Co4Ti4Ge7 (I4/mmm)

The starting structure is Materials Project mp-1194438.

Method
VASP relaxed the atoms and the lattice in PBE, with PBE PAW potentials (Ti_pv, Co, Ge_d), a 520 eV cutoff, Gaussian smearing of 0.1 eV and 6×6×6 k-points along the computed cell's own vectors. The spins are collinear and spin–orbit coupling is left out, so no moment has an orbital part. An atom's moment is the part within a sphere round it, so the atoms' moments needn't add up to the cell's.

Computing times, on virtual CPUs of a shared server
Method | k-points | Work | Runs | Total CPU time
PBE (VASP) | 6×6×6 | 1 cell of 30 atoms, relaxed | 4 | 15 h
A total includes any relaxation, mostly from another method's geometry, and further runs for band edges, spin states, other properties or references, whose cells and meshes can differ.

The PBE formation energy is against the pure elements, each relaxed by the same method, and has no fitted corrections. In a test on known compounds, such values lay typically 0.05 eV per atom from measured enthalpies, and over 0.18 in one case of ten. It doesn't show whether the crystal is stable against other compounds.

Structure
The crystal is tetragonal (I4/mmm). Its 30-atom cell in POSCAR format:
Co4Ti4Ge7
1.0
0 0 -5.0937
6.4385 -6.4385 -2.5468
-6.4385 -6.4385 2.5468
Ti Co Ge
8 8 14
Direct
0.8633 0 0.7265
0.1367 0 0.2735
0.1367 0.7265 0
0.8633 0.2735 0
0.5 0.8084 0.8084
0.5 0.1916 0.1916
0.6916 0.8084 0.1916
0.3084 0.1916 0.8084
0.5997 0.5 0.1993
0.9003 0.5 0.8007
0.9003 0.1993 0.5
0.5997 0.8007 0.5
0.4003 0.1993 0.5
0.0997 0.8007 0.5
0.0997 0.5 0.1993
0.4003 0.5 0.8007
0.7026 0 0.4052
0.2974 0 0.5948
0.2974 0.4052 0
0.7026 0.5948 0
0 0.7157 0.7157
0 0.2843 0.2843
0.2843 0.7157 0.2843
0.7157 0.2843 0.7157
0.5 0.597 0.597
0.5 0.403 0.403
0.903 0.597 0.403
0.097 0.403 0.597
0.2489 0 0
0.7511 0 0

Spin moments in μB, in the same order of atoms:
PBE: 0.00 0.00 0.00 0.00 0.00 0.00 0.00 0.00 0.00 0.00 0.00 0.00 0.00 0.00 0.00 0.00 0.00 0.00 0.00 0.00 0.00 0.00 0.00 0.00 0.00 0.00 0.00 0.00 0.00 0.00

Results
Net spin moment of the 30-atom cell: PBE gives 0.00 μB
Formation energy: PBE gives −0.507 eV/atom
Volume: PBE gives 14.08 Å³ per atom

In PBE the state given has no atom with a moment of 0.1 μB or more, and no gap or one of under 0.1 eV. Its spins started with sizes of 2.5 μB on Co. The crystal was first relaxed from a start with parallel spins, and two other patterns of signs were then tried at that geometry. Both ended with much the same moments as the first. An order that wasn't tried may lie lower. The relaxation kept the symmetry of the atoms and their starting spins. Any distortions of under 0.02 Å were then averaged out.